Computed properties of In6P2As3Sb (Pmm2)

The starting structure is that of In2PAs (P-4m2), with 1/3 of the P replaced by Sb in one ordered arrangement.

Method
r2SCAN: meta-GGA DFT (our DFT code), gave the structure
HSE06: hybrid DFT (our DFT code), at the r2SCAN geometry

Computing times, on virtual CPUs of a shared AMD EPYC server
Method | k-points | One run
r2SCAN (our DFT code) | 6×2×4 | 89 s on 1 CPU
r2SCAN+rVV10 (our DFT code) | 6×2×4 | 55 s on 1 CPU
mTASK (VASP) | 6×2×4 | not given
HSE06 (our DFT code) | 3×1×2 | 57 s on 1 CPU
HISS (our DFT code) | 3×1×2 | 69 s on 1 CPU
One run is the wall time to compute the 12-atom cell from scratch, at fixed geometry with those k-points, plus any analysis of its bands, orbitals and charges, which differs between methods.

Spin-orbit coupling is left out of the properties listed below, though the crystal holds Sb. The formation energy's elemental references include orthorhombic P. For the thermal conductivity, force constants were fitted to randomly displaced supercells, with k-meshes of their own, for the phonons' Boltzmann equation with three-phonon, four-phonon and isotope scattering. The crystal is perfect, ordered and at its 0 K volume, and conduction and scattering by electrons are left out. With r2SCAN or PBEsol, half of about 90 measured crystals came within a fifth and nine in ten within a factor of 2, not counting the softest and most anharmonic, for which no value is given. Where a gap was too narrow for Born charges, long-range dipole forces are left out, which in tests changed a value by up to about 10%. A random alloy can conduct several times less than an ordered one, and tens of times less if its masses differ widely. A learned potential lacks long-range dipole forces, and is typically 10 to 25% from DFT.

Structure
{"space_group": "Pmm2 (No. 25)", "abc_angstrom": [4.319, 13.01, 6.105], "angles": [90, 90, 90], "sites": [["P", "2g", 0, 0.1596, 0.4999], ["As", "1c", 0.5, 0, 0.9972], ["As", "2h", 0.5, 0.3242, 0.0004], ["In", "2h", 0.5, 0.1629, 0.7352], ["In", "1a", 0, 0, 0.2502], ["In", "2g", 0, 0.3175, 0.2499], ["In", "1d", 0.5, 0.5, 0.7841], ["Sb", "1b", 0, 0.5, 0.4977]]}

Stability
At 0 K, r2SCAN finds no imaginary vibration at the zone centre.

Properties
Property | r2SCAN | HSE06
Band gap (eV) | 0.00 | 0.27
Formation energy (eV/atom) | −0.344 | n/a
Volume per atom (Å³) | 28.59 | n/a
Mean lattice thermal conductivity at 300 K (W/(m K)) | 15.0 | n/a

It has no band gap in r2SCAN. The machine-learned potential PET-OMAD-S+D3(BJ) disagrees on the formation energy, giving −0.101 eV/atom. PBEsol in our DFT code disagrees on the formation energy, giving −0.164 eV/atom.